HfSnS4 (Cmmm)

HfSnS4 was built from HfSnO4 (P2/m; itself made from SnO2 by substitution) by replacing O by S.

r2SCAN: meta-GGA DFT (VASP), gave the structure
PBEsol: plane-wave DFT (VASP), relaxed for itself
MACE-MPA-0: machine-learned potential, relaxed for itself
LDA: plane-wave DFT (GPAW), at the r2SCAN geometry

Computing times, on virtual CPUs of a shared Intel Xeon server
Method | k-points | One run
r2SCAN (VASP) | 6×9×6 | not given
r2SCAN (GPAW) | 6×9×6 | 3.3 min on 8 CPUs
PBEsol (VASP) | 6×9×6 | not given
LDA (GPAW) | 6×9×6 | 5 min on 2 CPUs
r2SCAN+rVV10 (VASP) | 6×9×6 | not given
TM (VASP) | 6×9×6 | not given
HSE06 (VASP) | 6×8×6 | not given
MACE-MPA-0 | n/a | under 1 s on 1 CPU
One run is the wall time to compute the 6-atom cell from scratch, at fixed geometry with those k-points, plus any analysis of its bands, orbitals and charges, which differs between methods. HSE06 (VASP) takes its exact exchange from every second k-point along each axis.

A machine-learned potential finds that this structure, once disturbed, distorts and gains at least 13 meV per atom. The formation energy's elemental references include the S8 molecule. The density of states is a broadened average over interpolated bands, and can be 20% or more from the value at the Fermi level itself.

The crystal is orthorhombic (Cmmm). Its primitive cell in extended XYZ format, in Å:
6
Lattice="6.0517 0 0.0445 0 3.7403 0 0.0441 0 6.0517" pbc="T T T"
S 1.874 0 1.874
S 4.867 1.87 1.229
S 1.229 1.87 4.867
S 4.222 0 4.222
Sn 0 0 0
Hf 3.048 1.87 3.048

Property | Method and value
Formation energy (eV/atom) | r2SCAN gives −1.027, PBEsol gives −0.879, MACE-MPA-0 gives −0.829
Volume per atom (Å³) | r2SCAN gives 22.83, PBEsol gives 22.49, MACE-MPA-0 gives 22.98
Density of states at E_F (states/eV per atom) | r2SCAN gives 0.04, PBEsol gives 0.08, LDA gives 0.10
Highest phonon at Γ (cm⁻¹) | PBEsol gives 390, MACE-MPA-0 gives 362

It has no band gap in r2SCAN, and the states at the Fermi level are mainly S p.

At 0 K, PBEsol finds it unstable, with imaginary vibration at the zone centre (down to 68i cm⁻¹).